Crystal record: InAlGe2 (P4/mmm)

InAlGe2 was built from InAlSn2 (P4/mmm) by replacing Sn by Ge.

How was it computed?
The geometry is from PBEsol (our DFT code, 420 eV cutoff) under symmetry constraints. Values from the machine-learned potential PET-OMAD-S follow a separate relaxation.

Computing times, on virtual CPUs of a shared AMD EPYC server
Method | k-points | One run
PBEsol (our DFT code) | 12×12×5 | 21 s on 1 CPU
r2SCAN (our DFT code) | 12×12×5 | 14 s on 1 CPU
HSE06 (our DFT code) | 10×10×4 | 53 s on 2 CPUs
PET-OMAD-S | n/a | under 1 s on 1 CPU
One run is the wall time to compute the 4-atom cell from scratch, at fixed geometry with those k-points, plus any analysis of its bands, orbitals and charges, which differs between methods.

The plasma energy is the unscreened one, from the bands' slopes on the Fermi surface, which was sampled on a fine grid of its own, and not on the k-mesh. It is not the plasmon's energy, which is shifted by transitions between bands. Among metals that have been measured, Drude fits to optical data mostly come within 10% of such values for simple and noble metals. They are up to about 40% lower for transition metals and their compounds, and lower still for strongly correlated ones. The mean over directions is a root mean square. The product ρλ of resistivity and mean free path follows from the Fermi surface alone, which was sampled on a fine grid of its own, and not on the k-mesh. It assumes one mean free path λ for all electrons, and gives neither ρ nor λ by itself. The smaller it is, the less resistivity a thin film's or wire's surfaces add. As a guide to real films it is rough: among metals that have been measured, fits to resistivity against thickness match it for some, and are larger for most, at times tenfold. The mean over directions is a harmonic one, and can be far from the value in any one direction: here the values in the basal plane and along c differ by a factor of up to 1.8.

Where are the atoms?
Tetragonal, P4/mmm (No. 123), with a = 3.360 Å, c = 7.079 Å
Al 1b (0, 0, 1/2)
In 1a (0, 0, 0)
Ge 2h (1/2, 1/2, 0.298)

What is known of its stability?
At 0 K, PBEsol finds it unstable against strain. In PBEsol it is unstable against its elements.

What does the calculation predict?
Property | Method and value
Formation energy (eV/atom) | PBEsol gives 0.138, PET-OMAD-S gives 0.142
Volume per atom (Å³) | PBEsol gives 19.99, PET-OMAD-S gives 19.68
Drude plasma energy (mean over directions), in eV | PBEsol gives 9.25
Resistivity times mean free path, ρλ (mean over directions), in 10⁻¹⁶ Ω m² | PBEsol gives 7.52

It has no band gap in PBEsol. It has none in HSE06 either. BEEF-vdW in the program VASP disagrees on the volume per atom, giving 21.89 Å³. OptB88-vdW in the program VASP disagrees on the volume per atom, giving 21.63 Å³.